Relaxed structures: TiWSi4

In TiWSi4, every W atom was replaced by Nb, Mo or Ta. Each began in the structure of TiWSi4, and the atoms and the lattice relaxed within its symmetry.

TiWSi4 (F222), relaxed in BEEF-vdW (VASP):
{"group": "F222", "cell": {"a": 4.679, "b": 8.269, "c": 8.553}, "sites": [["Si", "8f", 0, 0.1588, 0], ["Si", "8i", 0.25, 0.099, 0.25], ["Ti", "4d", 0.25, 0.25, 0.75], ["W", "4b", 0, 0, 0.5]]}

TiWSi4 (F222), relaxed in r2SCAN+SOC (our DFT code):
{"group": "F222", "cell": {"a": 4.656, "b": 8.27, "c": 8.515}, "sites": [["Si", "8f", 0, 0.1581, 0], ["Si", "8i", 0.25, 0.0995, 0.25], ["Ti", "4d", 0.25, 0.25, 0.75], ["W", "4b", 0, 0, 0.5]]}

TiWSi4 (F222), relaxed in HSE06 (our DFT code):
{"group": "F222", "cell": {"a": 4.643, "b": 8.298, "c": 8.477}, "sites": [["Si", "8f", 0, 0.1575, 0], ["Si", "8i", 0.25, 0.1004, 0.25], ["Ti", "4d", 0.25, 0.25, 0.75], ["W", "4b", 0, 0, 0.5]]}

TiWSi4 (F222), relaxed in HSE12s (our DFT code):
{"group": "F222", "cell": {"a": 4.633, "b": 8.285, "c": 8.463}, "sites": [["Si", "8f", 0, 0.1575, 0], ["Si", "8i", 0.25, 0.1004, 0.25], ["Ti", "4d", 0.25, 0.25, 0.75], ["W", "4b", 0, 0, 0.5]]}

TiWSi4 (F222), relaxed in rev-vdW-DF2 (CP2K):
{"group": "F222", "cell": {"a": 4.694, "b": 8.358, "c": 8.541}, "sites": [["Si", "8f", 0, 0.1579, 0], ["Si", "8i", 0.25, 0.0994, 0.25], ["Ti", "4d", 0.25, 0.25, 0.75], ["W", "4b", 0, 0, 0.5]]}

TiNbSi4 (F222), relaxed in BEEF-vdW (VASP):
{"group": "F222", "cell": {"a": 4.809, "b": 8.304, "c": 8.625}, "sites": [["Nb", "4b", 0, 0, 0.5], ["Si", "8f", 0, 0.161, 0], ["Si", "8i", 0.25, 0.0952, 0.25], ["Ti", "4d", 0.25, 0.25, 0.75]]}

TiNbSi4 (F222), relaxed in r2SCAN+SOC (our DFT code):
{"group": "F222", "cell": {"a": 4.798, "b": 8.311, "c": 8.6}, "sites": [["Nb", "4b", 0, 0, 0.5], ["Si", "8f", 0, 0.1606, 0], ["Si", "8i", 0.25, 0.096, 0.25], ["Ti", "4d", 0.25, 0.25, 0.75]]}

TiNbSi4 (F222), relaxed in HSE06 (our DFT code):
{"group": "F222", "cell": {"a": 4.778, "b": 8.295, "c": 8.572}, "sites": [["Nb", "4b", 0, 0, 0.5], ["Si", "8f", 0, 0.1612, 0], ["Si", "8i", 0.25, 0.0956, 0.25], ["Ti", "4d", 0.25, 0.25, 0.75]]}

TiNbSi4 (F222), relaxed in HSE12s (our DFT code):
{"group": "F222", "cell": {"a": 4.77, "b": 8.288, "c": 8.557}, "sites": [["Nb", "4b", 0, 0, 0.5], ["Si", "8f", 0, 0.161, 0], ["Si", "8i", 0.25, 0.0957, 0.25], ["Ti", "4d", 0.25, 0.25, 0.75]]}

TiNbSi4 (F222), relaxed in rev-vdW-DF2 (CP2K):
{"group": "F222", "cell": {"a": 4.83, "b": 8.369, "c": 8.635}, "sites": [["Nb", "4b", 0, 0, 0.5], ["Si", "8f", 0, 0.1611, 0], ["Si", "8i", 0.25, 0.0951, 0.25], ["Ti", "4d", 0.25, 0.25, 0.75]]}

TiMoSi4 (F222), relaxed in BEEF-vdW (VASP):
{"group": "F222", "cell": {"a": 4.684, "b": 8.253, "c": 8.55}, "sites": [["Mo", "4b", 0, 0, 0.5], ["Si", "8f", 0, 0.1597, 0], ["Si", "8i", 0.25, 0.0972, 0.25], ["Ti", "4d", 0.25, 0.25, 0.75]]}

TiMoSi4 (F222), relaxed in r2SCAN+SOC (our DFT code):
{"group": "F222", "cell": {"a": 4.663, "b": 8.255, "c": 8.517}, "sites": [["Mo", "4b", 0, 0, 0.5], ["Si", "8f", 0, 0.159, 0], ["Si", "8i", 0.25, 0.0979, 0.25], ["Ti", "4d", 0.25, 0.25, 0.75]]}

TiMoSi4 (F222), relaxed in HSE06 (our DFT code):
{"group": "F222", "cell": {"a": 4.645, "b": 8.257, "c": 8.477}, "sites": [["Mo", "4b", 0, 0, 0.5], ["Si", "8f", 0, 0.1589, 0], ["Si", "8i", 0.25, 0.0983, 0.25], ["Ti", "4d", 0.25, 0.25, 0.75]]}

TiMoSi4 (F222), relaxed in HSE12s (our DFT code):
{"group": "F222", "cell": {"a": 4.633, "b": 8.245, "c": 8.461}, "sites": [["Mo", "4b", 0, 0, 0.5], ["Si", "8f", 0, 0.1589, 0], ["Si", "8i", 0.25, 0.0983, 0.25], ["Ti", "4d", 0.25, 0.25, 0.75]]}

TiMoSi4 (F222), relaxed in rev-vdW-DF2 (CP2K):
{"group": "F222", "cell": {"a": 4.697, "b": 8.325, "c": 8.549}, "sites": [["Mo", "4b", 0, 0, 0.5], ["Si", "8f", 0, 0.1594, 0], ["Si", "8i", 0.25, 0.0974, 0.25], ["Ti", "4d", 0.25, 0.25, 0.75]]}

TiTaSi4 (F222), relaxed in BEEF-vdW (VASP):
{"group": "F222", "cell": {"a": 4.803, "b": 8.299, "c": 8.621}, "sites": [["Si", "8f", 0, 0.1607, 0], ["Si", "8i", 0.25, 0.096, 0.25], ["Ta", "4b", 0, 0, 0.5], ["Ti", "4d", 0.25, 0.25, 0.75]]}

TiTaSi4 (F222), relaxed in r2SCAN+SOC (our DFT code):
{"group": "F222", "cell": {"a": 4.784, "b": 8.29, "c": 8.585}, "sites": [["Si", "8f", 0, 0.1605, 0], ["Si", "8i", 0.25, 0.0962, 0.25], ["Ta", "4b", 0, 0, 0.5], ["Ti", "4d", 0.25, 0.25, 0.75]]}

TiTaSi4 (F222), relaxed in HSE06 (our DFT code):
{"group": "F222", "cell": {"a": 4.774, "b": 8.293, "c": 8.568}, "sites": [["Si", "8f", 0, 0.1608, 0], ["Si", "8i", 0.25, 0.0963, 0.25], ["Ta", "4b", 0, 0, 0.5], ["Ti", "4d", 0.25, 0.25, 0.75]]}

TiTaSi4 (F222), relaxed in HSE12s (our DFT code):
{"group": "F222", "cell": {"a": 4.767, "b": 8.286, "c": 8.555}, "sites": [["Si", "8f", 0, 0.1607, 0], ["Si", "8i", 0.25, 0.0965, 0.25], ["Ta", "4b", 0, 0, 0.5], ["Ti", "4d", 0.25, 0.25, 0.75]]}

TiTaSi4 (F222), relaxed in rev-vdW-DF2 (CP2K):
{"group": "F222", "cell": {"a": 4.822, "b": 8.358, "c": 8.631}, "sites": [["Si", "8f", 0, 0.1608, 0], ["Si", "8i", 0.25, 0.0956, 0.25], ["Ta", "4b", 0, 0, 0.5], ["Ti", "4d", 0.25, 0.25, 0.75]]}
